Relaxed structures: Re2RuB2

The amount of W in Re2RuB2 was varied, by putting it in place of one Re atom in cells of 20 and 10 atoms. In each cell the atoms and the lattice relaxed.

W substituting for Re in Re2RuB2 (P4/mbm), 12.5% W, relaxed in r2SCAN (VASP):
{"group": "Imm2", "cell": {"a": 7.243, "b": 7.729, "c": 7.759}, "sites": [["B", "4c", 0.2492, 0.5, 0.3843], ["B", "4c", 0.2495, 0, 0.1185], ["B", "8e", 0.2481, 0.3814, 0.9978], ["Re", "2a", 0, 0, 0.3327], ["Re", "2b", 0, 0.5, 0.1685], ["Re", "2b", 0, 0.5, 0.8256], ["Re", "4d", 0, 0.1711, 0.0017], ["Re", "4d", 0, 0.3299, 0.4988], ["Ru", "8e", 0.2493, 0.2501, 0.2499], ["W", "2a", 0, 0, 0.6759]]}

W substituting for Re in Re2RuB2 (P4/mbm), 12.5% W, relaxed in PBEsol (Quantum ESPRESSO):
{"group": "Imm2", "cell": {"a": 7.183, "b": 7.714, "c": 7.742}, "sites": [["B", "4c", 0.249, 0.5, 0.3842], ["B", "4c", 0.2496, 0, 0.1184], ["B", "8e", 0.2478, 0.3814, 0.9981], ["Re", "2a", 0, 0, 0.3314], ["Re", "2b", 0, 0.5, 0.17], ["Re", "2b", 0, 0.5, 0.8253], ["Re", "4d", 0, 0.172, 0.0014], ["Re", "4d", 0, 0.3289, 0.4989], ["Ru", "8e", 0.2491, 0.2499, 0.25], ["W", "2a", 0, 0, 0.6751]]}

W substituting for Re in Re2RuB2 (P4/mbm), 25% W, relaxed in r2SCAN (VASP):
10
Lattice="0 0 3.6177 5.4905 -0.0207 0 -0.0207 5.4905 0" pbc="T T T"
Ru 0.003 0.003 0
B 3.376 0.665 0
B 0.644 2.091 0
Ru 2.732 2.732 0
B 4.851 3.353 0
B 2.049 4.849 0
Re 1.807 0.928 1.809
Re 4.55 1.793 1.809
Re 0.922 3.676 1.809
W 3.681 4.523 1.809

W substituting for Re in Re2RuB2 (P4/mbm), 25% W, relaxed in PBEsol (Quantum ESPRESSO):
10
Lattice="0 0 3.5907 5.4765 -0.0201 0 -0.0201 5.4765 0" pbc="T T T"
Ru 0.005 0.003 0
B 3.371 0.661 0
B 0.642 2.086 0
Ru 2.725 2.723 0
B 4.838 3.346 0
B 2.047 4.834 0
Re 1.798 0.931 1.795
Re 4.533 1.785 1.795
Re 0.923 3.672 1.795
W 3.672 4.513 1.795
